Computed properties of NiOsAl4B4 (P4/m)

This crystal was built from FeAl2B2 (P4/mbm) by replacing Fe by Ni, then replacing 50% of the Ni by Os in an ordered pattern.

Method
The geometry is from r2SCAN (our DFT code, 500 eV cutoff) under symmetry constraints. Single-point runs followed with the hybrid HSE06 (our DFT code), the hybrid HSE12+SOC (our DFT code) and RPA@r2SCAN (VASP).

Computing times, on virtual CPUs of a shared AMD EPYC server
Method | k-points | One run
r2SCAN (our DFT code) | 6×6×9 | 51 s on 1 CPU
r2SCAN (GPAW) | 6×6×9 | not given
r2SCAN (our DFT code, second run) | 6×6×9 | 20 s on 1 CPU
TASK (VASP) | 6×6×9 | not given
HSE06 (our DFT code) | 6×6×9 | 42 s on 4 CPUs
HSE12+SOC (our DFT code) | 6×6×9 | 1.9 min on 12 CPUs
RPA@r2SCAN (VASP) | n/a | not given
PBEsol+DMFT (w2dynamics) | 12×8×8 | not given
One run is the wall time to compute the 10-atom cell from scratch, at fixed geometry with those k-points, plus any analysis of its bands, orbitals and charges, which differs between methods. The RPA's time for a cell covers about twenty starts of its program, on the primitive cell and several k-meshes, which count as one run. DMFT's k-points and times are for primitive cells, which can have fewer atoms, and one run covers its bands and all the iterations of its loop.

The properties listed below are for a state with no moment on Ni. The RPA's numerical error is about 5 meV per atom in a crystal with a clear gap and 15 in one without, or at times three times that, so it doesn't resolve smaller differences. Its formation energies count from magnetic elements whose own energies can be 0.1 to 0.2 eV per atom off. HSE06 tends to make a metal's bands too wide and its moments too large, so a GGA is often nearer to measurement. HSE12+SOC tends to make a metal's bands too wide and its moments too large, so a GGA is often nearer to measurement. HSE12 is a refit of the screened hybrid HSE06, with more exact exchange. The density of states is a broadened average over interpolated bands, and can be 20% or more from the value at the Fermi level itself.

Structure
The crystal is tetragonal (P4/m). Its primitive cell in POSCAR format:
NiOsAl4B4
1.0
5.5899 0 0
0 5.5899 0
0 0 3.2227
B Al Os Ni
4 4 1 1
Direct
0.393 0.8885 0
0.607 0.1115 0
0.1115 0.393 0
0.8885 0.607 0
0.1857 0.6782 0.5
0.8143 0.3218 0.5
0.3218 0.1857 0.5
0.6782 0.8143 0.5
0 0 0
0.5 0.5 0

Properties
Formation energy (eV/atom): r2SCAN gives −0.230, RPA@r2SCAN gives −0.208
Volume per atom (Å³): r2SCAN gives 10.07
Density of states within 0.4 eV of E_F (states/eV per atom): r2SCAN gives 0.21, HSE06 gives 0.16, HSE12+SOC gives 0.14

It has no band gap in r2SCAN. It has none in HSE06 or HSE12+SOC either. Dynamical mean-field theory (PBEsol+DMFT in w2dynamics; U = 8.5 eV and J = 0.93 eV on Ni d) describes the paramagnet at 600 K. Such results depend on U and J. The paramagnet is a Fermi liquid. It has a mass enhancement of 1.0 and no large unscreened d moment.

Stability
At 0 K, the machine-learned potential PET-OMat-S finds no imaginary vibration in a supercell of 20 atoms.